Computed properties of RuCoNi2Si8 (Cm)

The starting structure is that of CoSi2 (Fm-3m), with 1/2 of the Co replaced by Ni and 1/4 of the Co replaced by Ru in one ordered arrangement.

VASP relaxed the cell in PBE, with PBE PAW potentials (Si, Co, Ni, Ru_pv), a 450 eV cutoff, Gaussian smearing of 0.1 eV. A copy was also relaxed with the machine-learned potential PET-OMat-S.

Computing times, on virtual CPUs of a shared server
Method | k-points | One run
PBE (VASP) | 8×8×5 | 3.2 min on 4 CPUs
PET-OMat-S | n/a | under 1 s on 1 CPU
One run is the wall time to compute the 12-atom cell from scratch, at fixed geometry with those k-points, plus any analysis of its bands, orbitals and charges, which differs between methods.

A machine-learned potential finds that this structure, once disturbed, distorts and gains at least 8 meV per atom. The density of states is a broadened average over interpolated bands, and can be 20% or more from the value at the Fermi level itself. The properties listed below are for a state with no moment on Co or Ni. The k-mesh alone can make changes of about 3% in the density of states, so its trend here is hardly resolved.

Property | PBE | PET-OMat-S
Formation energy (eV/atom) | −0.392 | −0.383
Volume per atom (Å³) | 13.62 | 13.66
Bulk modulus (GPa) | n/a | 157
Density of states within 0.4 eV of E_F (states/eV per atom) | 0.29 | n/a

It has no band gap in PBE. The tight-binding model GFN1-xTB has no result, as it relaxes the parent to another structure.

At 0 K, PET-OMat-S finds no imaginary vibration at the zone centre.

The crystal is monoclinic (Cm). Its primitive cell in extended XYZ format, in Å:
12
Lattice="6.4431 -1.9166 -0.0002 6.4431 1.9166 -0.0002 -1.1517 0 6.6192" pbc="T T T"
Si 7.052 0 1.25
Si 2.318 0 0.428
Si 9.484 0 6.261
Si 4.762 0 5.445
Si -0.068 0 4.603
Si 8.144 0 3.611
Si 3.541 0 2.818
Si 11.708 0 2.061
Co 0.025 0 0.086
Ni 5.825 0 3.296
Ni 9.39 0 1.622
Ru 2.359 0 4.921